Relaxed structures: Sc2AlN3

In Sc2AlN3, one Sc atom in 10 was replaced by Ca, Ti or Pb. All runs used one cell of 30 atoms, in which the atoms and the lattice relaxed.

Ca substituting for Sc in Sc2AlN3 (Immm), 1 in 10, relaxed in PBEsol (VASP):
30
Lattice="-4.5985 4.6128 2.229 -4.5985 -4.6128 -2.229 0 -6.1522 4.4614" pbc="T T T"
Al -4.602 -6.141 -0.064
N -3.185 -4.607 -0.096
N -6.031 -4.608 -0.002
N -6.035 -1.538 0
N -3.165 -1.538 0
Al -4.606 -3.072 0.051
N -4.655 -3.013 2.144
N -4.606 -9.234 2.169
Sc -6.141 -7.696 2.225
Sc -3.08 -7.69 2.229
Sc -6.107 -4.614 2.231
Ca -3.035 -4.614 2.231
N -7.746 -3.071 2.244
N -1.362 -2.991 2.222
Sc -6.141 -1.532 2.237
Sc -3.08 -1.538 2.233
Sc -6.137 1.532 2.229
Sc -3.064 1.532 2.244
N -4.602 3.075 2.229
N -4.655 -6.215 2.318
N -4.606 0.006 2.294
Al -4.606 -6.156 4.411
Sc -7.663 -6.147 4.447
N -3.147 -1.544 4.447
Sc -1.538 -6.147 4.462
N -6.031 -4.62 4.464
Al -4.602 -3.087 4.526
N -5.96 -1.624 4.469
Al -4.586 -0.001 4.46
N -3.185 -4.621 4.558

Ti substituting for Sc in Sc2AlN3 (Immm), 1 in 10, relaxed in PBEsol (VASP):
30
Lattice="-4.56 4.5656 2.1945 -4.56 -4.5656 -2.1945 0 -6.0894 4.3927" pbc="T T T"
Al -4.55 -6.075 -0.005
N -5.969 -4.571 -0.001
Al -4.562 -3.038 -0.023
N -5.97 -1.522 0
N -3.147 -1.522 0
Sc -7.596 0.002 0.005
Al -4.562 -0.006 0.024
N -3.145 -4.568 0.067
N -4.557 -9.128 2.21
Sc -6.075 -7.609 2.188
Sc -3.032 -7.601 2.198
N -4.514 -6.039 2.18
Sc -6.082 -4.567 2.197
Ti -3.077 -4.567 2.197
N -4.514 -3.095 2.213
N -1.46 -3.098 2.2
N -7.717 -3.04 2.19
Sc -6.075 -1.525 2.205
Sc -3.032 -1.533 2.196
N -4.557 -0.006 2.183
Sc -6.083 1.517 2.208
Sc -3.036 1.52 2.19
N -4.558 3.044 2.195
N -3.145 -4.565 4.327
Sc -1.523 -6.085 4.38
N -5.969 -4.563 4.395
Al -4.55 -3.059 4.399
N -6.02 -1.47 4.388
N -3.157 -1.528 4.398
Al -4.566 -0.001 4.391

Pb substituting for Sc in Sc2AlN3 (Immm), 1 in 10, relaxed in PBEsol (VASP):
30
Lattice="-4.6161 4.6017 2.222 -4.6161 -4.6017 -2.222 0 -6.1381 4.4489" pbc="T T T"
Al -4.623 -6.135 -0.059
Al -4.64 -3.043 -0.083
N -6.05 -4.606 -0.003
N -3.221 -4.604 -0.048
N -6.048 -1.534 0
N -3.188 -1.534 0
Sc -1.534 -0.009 0.02
Al -4.64 -0.025 0.084
N -4.617 -9.205 2.246
Sc -6.143 -7.665 2.234
Sc -3.083 -7.691 2.228
N -4.651 -6.177 2.206
Sc -6.167 -4.603 2.225
Pb -3.086 -4.603 2.225
N -7.793 -3.065 2.222
N -1.357 -3.068 2.217
N -4.651 -3.029 2.244
Sc -6.143 -1.542 2.216
Sc -3.083 -1.515 2.222
N -4.617 -0.002 2.204
Sc -6.15 1.542 2.203
Sc -3.071 1.533 2.246
N -4.62 3.068 2.223
Sc -7.687 -6.138 4.426
N -3.177 -1.54 4.45
Al -4.577 -0.001 4.447
N -6.05 -4.601 4.453
N -3.221 -4.603 4.498
Al -4.623 -3.071 4.509
N -5.973 -1.537 4.455
